MoNbN (P3m1)

This crystal was built from TaNbN (P3m1; itself made from Ta2N by substitution) by replacing Ta by Mo.

Method
PBEsol: plane-wave DFT, gave the structure
PET-OMat-S: machine-learned potential, relaxed for itself

Computing times, on virtual CPUs of a shared Intel Xeon (Granite Rapids) server
Method | k-points | One run
PBEsol | 14×14×8 | 52 s on 1 CPU
r2SCAN+D3(BJ)-ATM+SOC | 14×14×8 | 5.8 min on 1 CPU
PET-OMat-S | n/a | under 1 s on 1 CPU
One run is the wall time to compute the 3-atom cell from scratch, at fixed geometry with those k-points, plus any analysis of its bands, orbitals and charges, which differs between methods.

The density of states is a broadened average over interpolated bands, and can be 20% or more from the value at the Fermi level itself. The Fermi velocity is from interpolated bands, which at times puts it 10 to 20% too low.

Structure
The crystal is trigonal (P3m1). Its primitive cell in POSCAR format:
MoNbN
1.0
1.541 2.6691 0
1.541 -2.6691 0
0 0 -4.6491
N Nb Mo
1 1 1
Direct
0 0 0.0061
0.3333 0.6667 0.7495
0.6667 0.3333 0.2444

Stability
At 0 K, PET-OMat-S finds no imaginary vibration in a supercell of 24 atoms.

Properties
Property | PBEsol | PET-OMat-S
Formation energy (eV/atom) | −0.584 | −0.466
Volume per atom (Å³) | 12.75 | 13.26
Bulk modulus (GPa) | n/a | 224
Density of states at E_F (states/eV per atom) | 0.62 | n/a
Mean Fermi velocity (10⁵ m/s) | 5.5 | n/a

It has no band gap in PBEsol, and the states at the Fermi level are mainly Mo d and Nb d.